Relaxed structures: Mg3PdCu

Films of Mg3PdCu with (100) faces were cut to different thicknesses. Each has the bulk's composition, and bare surfaces. Indices refer to the conventional cell of the ordered crystal (Cmcm). On the tetragonal axes of the simpler crystal in which Cu and Pd aren't told apart, (100) is of the type {110}. The in-plane lattice was held at the bulk's, and all atoms relaxed.

The (100) surface of Mg3PdCu (Cmcm), 4.5 Å film, relaxed in r2SCAN:
20
Lattice="4.4738 0 0 0 16.8116 0 0 0 15.2315" pbc="T T F"
Mg 3.355 4.264 6.182
Mg 1.118 12.547 6.182
Mg 3.355 1.122 6.353
Mg 1.118 15.689 6.353
Mg 3.355 7.292 6.531
Mg 1.118 9.52 6.531
Cu 1.118 2.849 6.752
Cu 3.355 13.963 6.752
Pd 1.118 5.671 6.86
Pd 3.355 11.141 6.86
Pd 3.355 2.735 8.371
Pd 1.118 14.077 8.371
Cu 3.355 5.557 8.48
Cu 1.118 11.255 8.48
Mg 1.118 1.114 8.7
Mg 3.355 15.698 8.7
Mg 1.118 7.283 8.878
Mg 3.355 9.528 8.878
Mg 1.118 4.142 9.05
Mg 3.355 12.67 9.05

The (100) surface of Mg3PdCu (Cmcm), 4.5 Å film, relaxed in PBEsol:
20
Lattice="4.4601 0 0 0 16.7612 0 0 0 15.2315" pbc="T T F"
Mg 3.345 4.271 6.142
Mg 1.115 12.49 6.142
Mg 3.345 1.133 6.304
Mg 1.115 15.628 6.304
Mg 3.345 7.273 6.559
Mg 1.115 9.488 6.559
Cu 1.115 2.885 6.758
Cu 3.345 13.876 6.758
Pd 1.115 5.649 6.897
Pd 3.345 11.113 6.897
Pd 3.345 2.732 8.334
Pd 1.115 14.029 8.334
Cu 3.345 5.496 8.474
Cu 1.115 11.265 8.474
Mg 1.115 1.108 8.673
Mg 3.345 15.653 8.673
Mg 1.115 7.248 8.928
Mg 3.345 9.513 8.928
Mg 1.115 4.109 9.089
Mg 3.345 12.652 9.089

The (100) surface of Mg3PdCu (Cmcm), 6.7 Å film, relaxed in r2SCAN:
30
Lattice="4.4738 0 0 0 16.8116 0 0 0 17.463" pbc="T T F"
Mg 3.355 4.248 6.44
Mg 3.355 7.304 6.396
Mg 1.118 9.508 6.396
Mg 1.118 12.564 6.44
Mg 3.355 1.143 6.451
Mg 1.118 15.669 6.451
Cu 1.118 2.703 6.681
Pd 1.118 5.798 6.671
Pd 3.355 11.014 6.671
Cu 3.355 14.108 6.681
Mg 1.118 1.061 8.732
Pd 3.355 2.625 8.732
Mg 1.118 4.241 8.732
Cu 3.355 5.824 8.732
Mg 1.118 7.363 8.732
Mg 3.355 9.449 8.732
Cu 1.118 10.988 8.732
Mg 3.355 12.571 8.732
Pd 1.118 14.186 8.732
Mg 3.355 15.751 8.732
Cu 1.118 2.703 10.782
Pd 1.118 5.798 10.792
Pd 3.355 11.014 10.792
Cu 3.355 14.108 10.782
Mg 3.355 1.143 11.012
Mg 3.355 4.248 11.023
Mg 1.118 12.564 11.023
Mg 1.118 15.669 11.012
Mg 3.355 7.304 11.067
Mg 1.118 9.508 11.067

The (100) surface of Mg3PdCu (Cmcm), 6.7 Å film, relaxed in PBEsol:
30
Lattice="4.4601 0 0 0 16.7612 0 0 0 17.463" pbc="T T F"
Mg 3.345 1.145 6.448
Mg 3.345 4.239 6.437
Mg 3.345 7.281 6.386
Mg 1.115 9.48 6.386
Mg 1.115 12.522 6.437
Mg 1.115 15.616 6.448
Cu 1.115 2.711 6.688
Pd 1.115 5.778 6.675
Pd 3.345 10.983 6.675
Cu 3.345 14.05 6.688
Mg 1.115 1.06 8.732
Pd 3.345 2.619 8.732
Mg 1.115 4.232 8.732
Cu 3.345 5.807 8.732
Mg 1.115 7.344 8.732
Mg 3.345 9.417 8.732
Cu 1.115 10.954 8.732
Mg 3.345 12.529 8.732
Pd 1.115 14.142 8.732
Mg 3.345 15.701 8.732
Cu 1.115 2.711 10.775
Pd 1.115 5.778 10.788
Pd 3.345 10.983 10.788
Cu 3.345 14.05 10.775
Mg 3.345 1.145 11.015
Mg 3.345 4.239 11.026
Mg 1.115 12.522 11.026
Mg 1.115 15.616 11.015
Mg 3.345 7.281 11.077
Mg 1.115 9.48 11.077

The (100) surface of Mg3PdCu (Cmcm), 8.9 Å film, relaxed in r2SCAN:
40
Lattice="4.4738 0 0 0 16.8116 0 0 0 19.6946" pbc="T T F"
Mg 3.355 1.164 6.357
Mg 3.355 4.298 6.394
Mg 1.118 12.514 6.394
Mg 1.118 15.648 6.357
Mg 3.355 7.348 6.462
Mg 1.118 9.464 6.462
Cu 1.118 2.812 6.674
Pd 1.118 5.814 6.747
Pd 3.355 10.998 6.747
Cu 3.355 13.999 6.674
Pd 3.355 2.633 8.612
Pd 1.118 14.178 8.612
Mg 1.118 1.098 8.651
Cu 3.355 5.802 8.702
Cu 1.118 11.009 8.702
Mg 3.355 15.714 8.651
Mg 1.118 4.235 8.828
Mg 1.118 7.318 8.846
Mg 3.355 9.494 8.846
Mg 3.355 12.577 8.828
Mg 3.355 1.088 10.849
Mg 1.118 15.724 10.849
Mg 3.355 4.171 10.867
Mg 1.118 12.641 10.867
Cu 1.118 2.604 10.992
Mg 3.355 7.308 11.043
Mg 1.118 9.504 11.043
Cu 3.355 14.208 10.992
Pd 1.118 5.772 11.083
Pd 3.355 11.039 11.083
Pd 3.355 2.592 12.948
Pd 1.118 14.22 12.948
Cu 3.355 5.593 13.021
Cu 1.118 11.218 13.021
Mg 1.118 1.058 13.233
Mg 3.355 15.753 13.233
Mg 1.118 4.108 13.3
Mg 1.118 7.242 13.338
Mg 3.355 9.57 13.338
Mg 3.355 12.704 13.3

The (100) surface of Mg3PdCu (Cmcm), 8.9 Å film, relaxed in PBEsol:
40
Lattice="4.4601 0 0 0 16.7612 0 0 0 19.6946" pbc="T T F"
Mg 3.345 1.152 6.343
Mg 3.345 4.279 6.341
Mg 1.115 12.482 6.341
Mg 1.115 15.609 6.343
Mg 3.345 7.323 6.444
Mg 1.115 9.438 6.444
Cu 1.115 2.815 6.696
Cu 3.345 13.946 6.696
Pd 1.115 5.777 6.759
Pd 3.345 10.984 6.759
Pd 3.345 2.642 8.562
Cu 3.345 5.756 8.64
Cu 1.115 11.005 8.64
Pd 1.115 14.119 8.562
Mg 1.115 1.106 8.677
Mg 3.345 15.656 8.677
Mg 1.115 4.219 8.856
Mg 1.115 7.28 8.862
Mg 3.345 9.481 8.862
Mg 3.345 12.542 8.856
Mg 3.345 1.101 10.833
Mg 3.345 4.162 10.839
Mg 1.115 12.599 10.839
Mg 1.115 15.661 10.833
Mg 3.345 7.275 11.018
Mg 1.115 9.486 11.018
Cu 1.115 2.625 11.055
Pd 1.115 5.738 11.132
Pd 3.345 11.023 11.132
Cu 3.345 14.137 11.055
Pd 3.345 2.604 12.935
Pd 1.115 14.157 12.935
Cu 3.345 5.566 12.999
Cu 1.115 11.196 12.999
Mg 1.115 1.057 13.251
Mg 3.345 15.704 13.251
Mg 1.115 4.101 13.353
Mg 1.115 7.229 13.352
Mg 3.345 9.533 13.352
Mg 3.345 12.66 13.353
